Orthorhombic TaNbGa6 from first principles

This crystal was modelled from NbGa3 (I4/mmm) by making a 2 + 2 superlattice of Nb and Ta (110) planes.

How was it computed?
The geometry is from PBE (VASP, 450 eV cutoff) under symmetry constraints. Values from the machine-learned potential PET-OMat-S follow a separate relaxation.

Computing times, on virtual CPUs of a shared server
Method | k-points | One run
PBE (VASP) | 7×7×3 | 3.3 min on 6 CPUs
PET-OMat-S | n/a | under 1 s on 1 CPU
One run is the wall time to compute the 16-atom cell from scratch, at fixed geometry with those k-points, plus any analysis of its bands, orbitals and charges, which differs between methods.

The density of states is a broadened average over interpolated bands, and can be 20% or more from the value at the Fermi level itself.

Where are the atoms?
The crystal is orthorhombic (Cmme). Its primitive cell in extended XYZ format, in Å:
16
Lattice="5.1543 0.0064 0 -2.3188 4.6032 0 0 0 10.8241" pbc="T T T"
Ga 1.418 2.305 10.819
Ga 1.418 2.305 5.417
Ga 0 0 2.711
Ga 0 0 8.113
Ga -1.159 2.302 1.353
Ga -1.159 2.302 6.765
Ga 2.577 0.003 4.059
Ga 2.577 0.003 9.471
Ga 2.577 0.003 1.353
Ga 2.577 0.003 6.765
Ga -1.159 2.302 4.059
Ga -1.159 2.302 9.471
Ta 0 0 10.821
Ta 1.418 2.305 2.709
Nb 0 0 5.415
Nb 1.418 2.305 8.115

What does the calculation predict?
Method | Formation energy (eV/atom) | Volume per atom (Å³) | Bulk modulus (GPa) | Density of states within 0.4 eV of E_F (states/eV per atom)
PBE | −0.233 | 16.06 | n/a | 0.23
PET-OMat-S | −0.228 | 16.07 | 124 | n/a

It has no band gap in PBE, and the states at the Fermi level are mainly Nb d and Ta d.

What is known of its stability?
At 0 K, PET-OMat-S finds no imaginary vibration in a supercell of 64 atoms.